Relaxed structures: CuTi2O5

One point defect at a time was put into CuTi2O5: O vacancy (4-fold site); Ti interstitial. The perfect cell has 32 atoms. Its lattice was held, and the atoms relaxed.

CuTi2O5 (C2/c), spin-polarized, relaxed in r2SCAN:
{"group": "C2/c", "cell": {"a": 10.353, "b": 4.993, "c": 6.898, "beta": 108.91}, "sites": [["Cu", "4a", 0, 0, 0], ["O", "4e", 0, 0.1934, 0.25], ["O", "8f", 0.0813, 0.3493, 0.9429], ["O", "8f", 0.2061, 0.1916, 0.6669], ["Ti", "8f", 0.1349, 0.4806, 0.2239]]}

CuTi2O5 (C2/c), spin-polarized, relaxed in PBEsol:
{"group": "C2/c", "cell": {"a": 10.348, "b": 4.959, "c": 6.887, "beta": 108.98}, "sites": [["Cu", "4a", 0, 0, 0], ["O", "4e", 0, 0.1914, 0.25], ["O", "8f", 0.0801, 0.3489, 0.9422], ["O", "8f", 0.2064, 0.1913, 0.6665], ["Ti", "8f", 0.1343, 0.4822, 0.2235]]}

CuTi2O5 (C2/c), spin-polarized, relaxed in r2SCAN+D3(BJ)-ATM:
{"group": "C2/c", "cell": {"a": 10.326, "b": 4.981, "c": 6.883, "beta": 108.97}, "sites": [["Cu", "4a", 0, 0, 0], ["O", "4e", 0, 0.1934, 0.25], ["O", "8f", 0.0816, 0.3489, 0.943], ["O", "8f", 0.2054, 0.1904, 0.6658], ["Ti", "8f", 0.135, 0.4808, 0.2242]]}

A neutral O vacancy (4-fold site) in CuTi2O5 (C2/c), 32-atom cell, spin-polarized, relaxed in r2SCAN:
31
Lattice="-5.1761 -2.4966 -0.0506 -2.8764 2.4965 -6.5538 2.2996 -4.9932 -6.5033" pbc="T T T"
Cu -0.682 -2.531 -12.989
O -4.105 -4.203 -12.003
O -1.193 -3.609 -11.276
O -5.908 -3.206 -10.222
Cu -1.765 -2.478 -9.783
O -2.651 -4.447 -9.349
O -5.305 -0.792 -8.781
O 0.099 -3.279 -8.694
Ti -0.669 -4.882 -8.46
Ti -6.131 -2.491 -8.426
O -2.325 -1.462 -8.184
Ti -3.833 -0.058 -8.017
Ti -3.759 -4.8 -7.862
O -4.622 -3.239 -7.658
O -1.87 -4.577 -7.032
O -1.917 0.774 -6.883
Cu -2.818 -2.421 -6.536
O -3.909 -5.82 -6.251
O -3.952 -0.684 -6.209
O -1.159 -1.604 -5.48
Ti -1.986 -4.958 -5.091
O -3.402 -3.612 -5.096
Ti -1.979 0.094 -5.058
Ti -4.943 0.047 -4.77
Ti 0.275 -2.414 -4.725
O -0.571 -4.109 -4.38
O -5.682 -1.687 -4.333
O -2.945 -0.825 -3.602
Cu -3.972 -2.504 -3.392
O 0.164 -1.751 -2.898
O -1.633 -0.824 -1.107

A neutral O vacancy (4-fold site) in CuTi2O5 (C2/c), 32-atom cell, spin-polarized, relaxed in PBEsol (doubtful):
31
Lattice="-5.174 -2.4796 -0.0485 -2.8728 2.4796 -6.5395 2.3012 -4.9592 -6.491" pbc="T T T"
Cu -0.685 -2.533 -12.951
O -4.086 -4.176 -11.975
O -1.188 -3.558 -11.25
O -5.928 -3.197 -10.204
Cu -1.76 -2.468 -9.749
O -2.63 -4.367 -9.328
O -5.28 -0.796 -8.77
O 0.142 -3.252 -8.671
Ti -0.67 -4.836 -8.455
Ti -6.124 -2.464 -8.406
O -2.314 -1.468 -8.16
Ti -3.817 -0.052 -8
Ti -3.735 -4.755 -7.829
O -4.62 -3.207 -7.625
O -1.862 -4.535 -7.016
O -1.928 0.774 -6.884
Cu -2.816 -2.413 -6.526
O -3.885 -5.785 -6.224
O -3.928 -0.67 -6.181
O -1.168 -1.602 -5.475
Ti -1.988 -4.943 -5.084
O -3.403 -3.575 -5.084
Ti -1.996 0.086 -5.053
Ti 0.275 -2.405 -4.717
Ti -4.934 0.032 -4.746
O -0.578 -4.082 -4.377
O -5.7 -1.677 -4.321
O -2.972 -0.82 -3.607
Cu -3.964 -2.508 -3.407
O 0.165 -1.744 -2.888
O -1.649 -0.822 -1.119

A neutral O vacancy (4-fold site) in CuTi2O5 (C2/c), 32-atom cell, spin-polarized, relaxed in r2SCAN+D3(BJ)-ATM:
31
Lattice="-5.1629 -2.4906 -0.0474 -2.8653 2.4907 -6.5357 2.2976 -4.9811 -6.4883" pbc="T T T"
Cu -0.66 -2.522 -12.963
O -4.094 -4.199 -11.985
O -1.182 -3.594 -11.253
O -5.889 -3.212 -10.191
Cu -1.752 -2.481 -9.755
O -2.639 -4.414 -9.329
O -5.294 -0.785 -8.765
O 0.107 -3.265 -8.676
Ti -0.656 -4.869 -8.434
Ti -6.112 -2.485 -8.399
O -2.316 -1.46 -8.161
Ti -3.82 -0.062 -7.999
Ti -3.742 -4.783 -7.842
O -4.598 -3.219 -7.628
O -1.86 -4.561 -7.012
O -1.898 0.772 -6.862
Cu -2.81 -2.425 -6.518
O -3.898 -5.804 -6.233
O -3.938 -0.683 -6.191
O -1.161 -1.607 -5.472
Ti -1.983 -4.953 -5.074
O -3.393 -3.603 -5.073
Ti -1.97 0.093 -5.042
Ti -4.928 0.047 -4.759
Ti 0.273 -2.414 -4.716
O -0.569 -4.106 -4.364
O -5.661 -1.684 -4.307
O -2.937 -0.818 -3.59
Cu -3.966 -2.494 -3.379
O 0.16 -1.751 -2.891
O -1.618 -0.818 -1.098

A neutral Ti interstitial in CuTi2O5 (C2/c), 32-atom cell, spin-polarized, relaxed in r2SCAN:
33
Lattice="-5.1761 -2.4966 -0.0506 -2.8764 2.4965 -6.5538 2.2996 -4.9932 -6.5033" pbc="T T T"
O -4.056 -4.224 -12.016
O -1.163 -3.581 -11.351
O -5.945 -3.108 -10.288
Cu -1.754 -2.465 -9.768
O -2.775 -4.289 -9.369
O -5.415 -0.802 -8.755
O -0.043 -3.383 -8.724
Ti -6.179 -2.653 -8.399
Ti -0.905 -4.985 -8.325
O -2.429 -1.384 -8.217
Ti -3.844 -4.99 -8.002
Ti -3.913 -0.087 -7.912
O -4.701 -3.376 -7.664
O -1.914 -4.252 -6.9
O -1.831 0.717 -6.84
Cu -3.049 -2.536 -6.67
Cu 2.158 -5.018 -6.461
O -3.878 -5.684 -6.196
O -3.926 -0.715 -6.152
O -1.13 -1.555 -5.338
Ti -1.941 -5.093 -5.192
Ti -2.018 0.125 -5.136
O -3.637 -3.373 -4.866
Ti 0.397 -2.448 -4.719
Ti -4.866 0.141 -4.697
O -0.577 -4.163 -4.401
O -5.718 -1.643 -4.249
Cu -1.977 -2.733 -3.995
O -3.155 -0.828 -3.63
Ti -4.362 -2.449 -3.206
O 0.097 -1.661 -2.796
O -4.658 -1.514 -1.653
O -1.792 -0.88 -1.084

A neutral Ti interstitial in CuTi2O5 (C2/c), 32-atom cell, spin-polarized, relaxed in PBEsol:
33
Lattice="-5.174 -2.4796 -0.0485 -2.8728 2.4796 -6.5395 2.3012 -4.9592 -6.491" pbc="T T T"
O -4.046 -4.213 -12.007
O -1.157 -3.532 -11.323
O -5.93 -3.088 -10.268
Cu -1.733 -2.44 -9.74
O -2.766 -4.248 -9.347
O -0.036 -3.352 -8.707
O -5.414 -0.792 -8.74
Ti -6.188 -2.644 -8.382
Ti -0.911 -4.941 -8.311
O -2.429 -1.398 -8.194
Ti -3.831 -4.946 -7.977
Ti -3.91 -0.084 -7.904
O -4.704 -3.347 -7.636
O -1.925 -4.203 -6.891
O -1.823 0.715 -6.83
Cu -3.082 -2.515 -6.653
Cu 2.147 -4.996 -6.465
O -3.862 -5.653 -6.176
O -3.902 -0.703 -6.13
O -1.121 -1.54 -5.296
Ti -1.949 -5.077 -5.2
Ti -2.022 0.135 -5.123
O -3.635 -3.341 -4.858
Ti 0.4 -2.447 -4.693
Ti -4.858 0.143 -4.683
O -0.571 -4.152 -4.408
O -5.712 -1.625 -4.237
Cu -1.971 -2.751 -3.993
O -3.159 -0.813 -3.623
Ti -4.35 -2.427 -3.204
O 0.111 -1.66 -2.781
O -4.65 -1.502 -1.642
O -1.787 -0.869 -1.084

A neutral Ti interstitial in CuTi2O5 (C2/c), 32-atom cell, spin-polarized, relaxed in r2SCAN+D3(BJ)-ATM:
33
Lattice="-5.1629 -2.4906 -0.0474 -2.8653 2.4907 -6.5357 2.2976 -4.9811 -6.4883" pbc="T T T"
O -4.046 -4.219 -11.994
O -1.157 -3.572 -11.324
O -5.919 -3.103 -10.256
Cu -1.74 -2.458 -9.746
O -2.767 -4.273 -9.347
O -0.042 -3.367 -8.709
O -5.402 -0.797 -8.724
Ti -6.156 -2.647 -8.373
Ti -0.895 -4.971 -8.302
O -2.419 -1.384 -8.197
Ti -3.831 -4.974 -7.982
Ti -3.894 -0.088 -7.885
O -4.681 -3.361 -7.631
O -1.901 -4.235 -6.881
O -1.835 0.715 -6.828
Cu -3.024 -2.528 -6.648
Cu 2.161 -5.003 -6.446
O -3.864 -5.673 -6.18
O -3.915 -0.721 -6.129
O -1.13 -1.559 -5.336
Ti -1.933 -5.08 -5.178
Ti -2.016 0.123 -5.122
O -3.622 -3.367 -4.851
Ti 0.397 -2.442 -4.711
Ti -4.858 0.139 -4.683
O -0.567 -4.157 -4.385
O -5.704 -1.641 -4.235
Cu -1.964 -2.727 -3.976
O -3.141 -0.826 -3.618
Ti -4.347 -2.446 -3.193
O 0.093 -1.658 -2.794
O -4.643 -1.505 -1.646
O -1.781 -0.873 -1.075
